Relaxed structures: ZrMoTe4

One point defect at a time was put into ZrMoTe4: Zr vacancy; Te vacancy (site 1 of 4); Te vacancy (site 4 of 4). The perfect cell has 24 atoms. Its lattice was held, and the atoms relaxed.

ZrMoTe4 (P21/m), relaxed in r2SCAN+rVV10:
{"group": "P2_1/m", "cell": {"a": 6.549, "b": 3.702, "c": 14.034, "beta": 99.01}, "sites": [["Mo", "2e", 0.3215, 0.25, 0.5064], ["Te", "2e", 0.0414, 0.75, 0.3995], ["Te", "2e", 0.1232, 0.25, 0.1377], ["Te", "2e", 0.3691, 0.25, 0.8652], ["Te", "2e", 0.463, 0.75, 0.6419], ["Zr", "2e", 0.2506, 0.75, 0.0027]]}

A neutral Zr vacancy in ZrMoTe4 (P21/m), 24-atom cell, relaxed in r2SCAN+rVV10:
23
Lattice="0 -7.4044 0 6.5427 -3.7022 -0.2859 -1.5913 3.7022 13.943" pbc="T T T"
Zr 1.655 -2.777 -0.069
Te 0.659 -4.827 1.727
Te 3.933 -2.777 1.655
Te 0.659 -0.726 1.727
Te 4.463 -6.479 1.789
Te 2.9 -4.636 4.861
Te 2.9 -0.917 4.861
Te -0.403 -2.777 5.629
Te -0.411 0.926 5.592
Mo 3.604 -6.479 6.73
Mo 3.6 -2.777 6.704
Mo 1.255 -4.647 7.001
Mo 1.255 -0.906 7.001
Te 5.267 -8.337 8.117
Te 5.267 -4.62 8.117
Te 1.969 -2.777 8.837
Te 1.944 -6.479 8.878
Te 4.319 -6.479 11.685
Te 4.408 -2.777 11.705
Te 0.94 -4.427 12.08
Te 0.94 -1.127 12.08
Zr 3.329 -4.649 13.594
Zr 3.329 -0.905 13.594

A neutral Zr vacancy in ZrMoTe4 (P21/m), 24-atom cell, relaxed in rVV10:
23
Lattice="0 -7.4926 0 6.6168 -3.7463 -0.2895 -1.6142 3.7463 14.003" pbc="T T T"
Zr 1.686 -2.81 -0.06
Te 3.992 -2.81 1.687
Te 4.426 -6.556 1.795
Te 0.679 -4.864 1.766
Te 0.679 -0.756 1.766
Te 2.93 -4.695 4.848
Te 2.93 -0.925 4.848
Te -0.41 -2.81 5.622
Te -0.425 0.937 5.578
Mo 3.624 -2.81 6.721
Mo 3.637 -6.556 6.755
Mo 1.267 -4.719 7.03
Mo 1.267 -0.9 7.03
Te 5.32 -8.441 8.173
Te 5.32 -4.671 8.173
Te 1.975 -2.81 8.89
Te 1.96 -6.556 8.953
Te 4.385 -6.556 11.722
Te 4.461 -2.81 11.736
Te 0.963 -4.503 12.112
Te 0.963 -1.116 12.112
Zr 3.374 -4.701 13.658
Zr 3.374 -0.918 13.658

A neutral Te vacancy (site 1 of 4) in ZrMoTe4 (P21/m), 24-atom cell, relaxed in r2SCAN+rVV10:
23
Lattice="0 -7.4044 0 6.5427 -3.7022 -0.2859 -1.5913 3.7022 13.943" pbc="T T T"
Zr 4.921 -8.33 -0.183
Zr 1.643 -6.481 -0.014
Zr 1.643 -2.774 -0.014
Te 3.911 -6.46 1.737
Te 3.911 -2.796 1.737
Te 0.615 -4.628 1.928
Te 0.596 -0.926 1.903
Te 2.894 -0.926 4.768
Te -0.332 -2.817 5.567
Te -0.332 0.965 5.567
Mo 3.689 -6.677 6.714
Mo 3.689 -2.578 6.714
Mo 1.337 -4.628 6.921
Mo 1.305 -0.926 6.918
Te 5.184 -4.628 7.875
Te 5.282 -8.33 8.189
Te 1.987 -6.486 8.783
Te 1.987 -2.77 8.783
Te 4.362 -6.467 11.808
Te 4.362 -2.789 11.808
Te 1.061 -4.628 11.993
Te 1.047 -0.926 11.978
Zr 3.319 -0.926 13.709

A neutral Te vacancy (site 1 of 4) in ZrMoTe4 (P21/m), 24-atom cell, relaxed in rVV10:
23
Lattice="0 -7.4926 0 6.6168 -3.7463 -0.2895 -1.6142 3.7463 14.003" pbc="T T T"
Zr 4.99 -8.429 -0.173
Zr 1.68 -6.556 0.01
Zr 1.68 -2.81 0.01
Te 3.979 -6.535 1.786
Te 3.979 -2.831 1.786
Te 0.64 -4.683 1.981
Te 0.616 -0.937 1.953
Te 2.962 -0.937 4.803
Te -0.381 -2.803 5.531
Te -0.381 0.929 5.531
Mo 3.642 -6.51 6.668
Mo 3.642 -2.856 6.668
Mo 1.381 -4.683 6.907
Mo 1.301 -0.937 6.951
Te 5.263 -8.429 8.069
Te 5.308 -4.683 8.079
Te 1.999 -6.541 8.836
Te 1.999 -2.824 8.836
Te 4.429 -6.546 11.85
Te 4.429 -2.82 11.85
Te 1.081 -4.683 12.046
Te 1.067 -0.937 12.028
Zr 3.374 -0.937 13.783

A neutral Te vacancy (site 4 of 4) in ZrMoTe4 (P21/m), 24-atom cell, relaxed in r2SCAN+rVV10:
23
Lattice="0 -7.4044 0 6.5427 -3.7022 -0.2859 -1.5913 3.7022 13.943" pbc="T T T"
Zr 1.644 -6.479 -0.047
Zr 1.655 -2.777 -0.027
Te 3.92 -6.479 1.698
Te 3.929 -2.777 1.692
Te 0.604 -4.629 1.88
Te 0.604 -0.924 1.88
Te 2.947 -4.592 4.871
Te 2.947 -0.961 4.871
Te -0.373 -2.777 5.56
Mo 3.561 -6.479 6.685
Mo 3.596 -2.777 6.776
Mo 1.333 -4.428 7.03
Mo 1.333 -1.125 7.03
Te 5.312 -8.323 7.974
Te 5.312 -4.634 7.974
Te 1.883 -6.479 8.749
Te 2.079 -2.777 8.96
Te 4.369 -6.479 11.762
Te 4.389 -2.777 11.778
Te 1.053 -4.633 11.958
Te 1.053 -0.92 11.958
Zr 3.331 -4.626 13.69
Zr 3.331 -0.928 13.69

A neutral Te vacancy (site 4 of 4) in ZrMoTe4 (P21/m), 24-atom cell, relaxed in rVV10:
23
Lattice="0 -7.4926 0 6.6168 -3.7463 -0.2895 -1.6142 3.7463 14.003" pbc="T T T"
Zr 1.66 -6.556 -0.037
Zr 1.673 -2.81 -0.013
Te 3.969 -6.556 1.721
Te 3.981 -2.81 1.717
Te 0.606 -4.685 1.917
Te 0.606 -0.935 1.917
Te 2.989 -4.645 4.857
Te 2.989 -0.975 4.857
Te -0.374 -2.81 5.543
Mo 3.588 -6.556 6.703
Mo 3.638 -2.81 6.798
Mo 1.346 -4.488 7.052
Mo 1.346 -1.132 7.052
Te 5.37 -8.423 8.031
Te 5.37 -4.689 8.031
Te 1.898 -6.556 8.81
Te 2.091 -2.81 9.018
Te 4.416 -6.556 11.786
Te 4.439 -2.81 11.806
Te 1.052 -4.689 11.997
Te 1.052 -0.93 11.997
Zr 3.363 -4.681 13.743
Zr 3.363 -0.938 13.743
